Relaxed structures: CsTlBr2

In CsTlBr2, one Br atom in 14 was replaced by S, Cl or Te. All runs used one cell of 28 atoms, in which the atoms and the lattice relaxed.

CsTlBr2 (R-3m), relaxed in PBEsol:
{"group": "R-3m", "cell": {"a": 4.859, "c": 23.753}, "sites": [["Br", "6c", 0, 0, 0.242], ["Cs", "3a", 0, 0, 0], ["Tl", "3b", 0, 0, 0.5]]}

CsTlBr2 (R-3m), relaxed in r2SCAN+rVV10:
{"group": "R-3m", "cell": {"a": 4.886, "c": 23.861}, "sites": [["Br", "6c", 0, 0, 0.242], ["Cs", "3a", 0, 0, 0], ["Tl", "3b", 0, 0, 0.5]]}

S substituting for Br in CsTlBr2 (R-3m), 1 in 14, spin-polarized, relaxed in r2SCAN:
{"group": "R3", "cell": {"a": 13.023, "c": 23.979}, "sites": [["Br", "3a", 0, 0, 0.7583], ["Br", "9b", 0.0464, 0.8082, 0.4258], ["Br", "9b", 0.0504, 0.8082, 0.9082], ["Br", "9b", 0.1415, 0.4325, 0.7575], ["Br", "9b", 0.1421, 0.424, 0.2426], ["Cs", "3a", 0, 0, 0.9971], ["Cs", "9b", 0.0498, 0.8102, 0.6672], ["Cs", "9b", 0.1495, 0.4366, 0.9991], ["S", "3a", 0, 0, 0.2305], ["Tl", "3a", 0, 0, 0.5009], ["Tl", "9b", 0.042, 0.826, 0.1706], ["Tl", "9b", 0.1443, 0.4253, 0.5]]}

S substituting for Br in CsTlBr2 (R-3m), 1 in 14, spin-polarized, relaxed in PBEsol:
{"group": "R3", "cell": {"a": 12.794, "c": 23.527}, "sites": [["Br", "3a", 0, 0, 0.2417], ["Br", "9b", 0.0424, 0.2338, 0.909], ["Br", "9b", 0.0519, 0.243, 0.4244], ["Br", "9b", 0.141, 0.7166, 0.7588], ["Br", "9b", 0.1413, 0.7129, 0.2407], ["Cs", "3a", 0, 0, 0.0031], ["Cs", "9b", 0.0463, 0.2297, 0.6678], ["Cs", "9b", 0.1436, 0.7166, 0.9995], ["S", "3a", 0, 0, 0.7683], ["Tl", "3a", 0, 0, 0.4994], ["Tl", "9b", 0.0522, 0.2416, 0.1667], ["Tl", "9b", 0.1601, 0.7085, 0.4956]]}

S substituting for Br in CsTlBr2 (R-3m), 1 in 14, spin-polarized, relaxed in r2SCAN+rVV10:
{"group": "R3", "cell": {"a": 12.851, "c": 23.672}, "sites": [["Br", "3a", 0, 0, 0.7581], ["Br", "9b", 0.043, 0.8034, 0.4262], ["Br", "9b", 0.0526, 0.8104, 0.9088], ["Br", "9b", 0.1381, 0.4307, 0.7578], ["Br", "9b", 0.1443, 0.4245, 0.2416], ["Cs", "3a", 0, 0, 0.9988], ["Cs", "9b", 0.0518, 0.8112, 0.6667], ["Cs", "9b", 0.1494, 0.4399, 0.9988], ["S", "3a", 0, 0, 0.2308], ["Tl", "3a", 0, 0, 0.5003], ["Tl", "9b", 0.0405, 0.8235, 0.1705], ["Tl", "9b", 0.145, 0.4257, 0.5002]]}

Cl substituting for Br in CsTlBr2 (R-3m), 1 in 14, relaxed in r2SCAN:
{"group": "R3", "cell": {"a": 13.053, "c": 24.094}, "sites": [["Br", "3a", 0, 0, 0.2421], ["Br", "9b", 0.0439, 0.238, 0.9093], ["Br", "9b", 0.0496, 0.2385, 0.4249], ["Br", "9b", 0.1381, 0.7104, 0.2414], ["Br", "9b", 0.1438, 0.7164, 0.7578], ["Cl", "3a", 0, 0, 0.7558], ["Cs", "3a", 0, 0, 0.0001], ["Cs", "9b", 0.0441, 0.231, 0.6683], ["Cs", "9b", 0.1438, 0.7166, 0], ["Tl", "3a", 0, 0, 0.5001], ["Tl", "9b", 0.0496, 0.2391, 0.1668], ["Tl", "9b", 0.1469, 0.7119, 0.4988]]}

Cl substituting for Br in CsTlBr2 (R-3m), 1 in 14, relaxed in PBEsol:
{"group": "R3", "cell": {"a": 12.823, "c": 23.683}, "sites": [["Br", "3a", 0, 0, 0.242], ["Br", "9b", 0.0444, 0.2379, 0.9092], ["Br", "9b", 0.0492, 0.2385, 0.425], ["Br", "9b", 0.1384, 0.7106, 0.2412], ["Br", "9b", 0.1436, 0.716, 0.758], ["Cl", "3a", 0, 0, 0.7555], ["Cs", "3a", 0, 0, 0.0003], ["Cs", "9b", 0.0445, 0.2315, 0.6682], ["Cs", "9b", 0.1436, 0.7161, 0], ["Tl", "3a", 0, 0, 0.5001], ["Tl", "9b", 0.0492, 0.239, 0.1668], ["Tl", "9b", 0.1468, 0.7122, 0.4989]]}

Cl substituting for Br in CsTlBr2 (R-3m), 1 in 14, relaxed in r2SCAN+rVV10:
{"group": "R3", "cell": {"a": 12.891, "c": 23.801}, "sites": [["Br", "3a", 0, 0, 0.242], ["Br", "9b", 0.0437, 0.2387, 0.9093], ["Br", "9b", 0.0499, 0.2386, 0.4253], ["Br", "9b", 0.1369, 0.7097, 0.2412], ["Br", "9b", 0.1443, 0.7171, 0.7576], ["Cl", "3a", 0, 0, 0.756], ["Cs", "3a", 0, 0, 0.9998], ["Cs", "9b", 0.0431, 0.2303, 0.6681], ["Cs", "9b", 0.1441, 0.7167, 0.0003], ["Tl", "3a", 0, 0, 0.5005], ["Tl", "9b", 0.0497, 0.239, "1/6"], ["Tl", "9b", 0.147, 0.711, 0.4987]]}

Te substituting for Br in CsTlBr2 (R-3m), 1 in 14, spin-polarized, relaxed in r2SCAN:
{"group": "R3", "cell": {"a": 13.088, "c": 24.278}, "sites": [["Br", "3a", 0, 0, 0.2425], ["Br", "9b", 0.0462, 0.2403, 0.4242], ["Br", "9b", 0.0526, 0.2385, 0.9087], ["Br", "9b", 0.1413, 0.7142, 0.7581], ["Br", "9b", 0.1469, 0.7176, 0.2418], ["Cs", "3a", 0, 0, 0.0007], ["Cs", "9b", 0.0511, 0.2447, 0.6636], ["Cs", "9b", 0.1412, 0.7111, 0.0004], ["Te", "3a", 0, 0, 0.7667], ["Tl", "3a", 0, 0, 0.4993], ["Tl", "9b", 0.0474, 0.2373, 0.1663], ["Tl", "9b", 0.1445, 0.7148, 0.5004]]}

Te substituting for Br in CsTlBr2 (R-3m), 1 in 14, spin-polarized, relaxed in PBEsol:
{"group": "R3", "cell": {"a": 12.852, "c": 23.812}, "sites": [["Br", "3a", 0, 0, 0.7575], ["Br", "9b", 0.0477, 0.8081, 0.9083], ["Br", "9b", 0.0504, 0.8126, 0.4252], ["Br", "9b", 0.1401, 0.4262, 0.2422], ["Br", "9b", 0.1466, 0.4289, 0.7582], ["Cs", "3a", 0, 0, 0.9991], ["Cs", "9b", 0.0453, 0.8082, 0.6663], ["Cs", "9b", 0.1407, 0.4237, 0.0027], ["Te", "3a", 0, 0, 0.233], ["Tl", "3a", 0, 0, 0.5008], ["Tl", "9b", 0.0478, 0.8119, 0.1665], ["Tl", "9b", 0.1433, 0.4292, 0.5003]]}

Te substituting for Br in CsTlBr2 (R-3m), 1 in 14, spin-polarized, relaxed in r2SCAN+rVV10:
{"group": "R3", "cell": {"a": 12.918, "c": 24.006}, "sites": [["Br", "3a", 0, 0, 0.2426], ["Br", "9b", 0.0467, 0.2401, 0.4245], ["Br", "9b", 0.0525, 0.2386, 0.9082], ["Br", "9b", 0.1413, 0.7141, 0.7582], ["Br", "9b", 0.1466, 0.7177, 0.2418], ["Cs", "3a", 0, 0, 0.0006], ["Cs", "9b", 0.0511, 0.2447, 0.6637], ["Cs", "9b", 0.1413, 0.7115, 0.0004], ["Te", "3a", 0, 0, 0.7664], ["Tl", "3a", 0, 0, 0.4993], ["Tl", "9b", 0.0471, 0.2373, 0.1666], ["Tl", "9b", 0.1444, 0.7153, 0.5002]]}
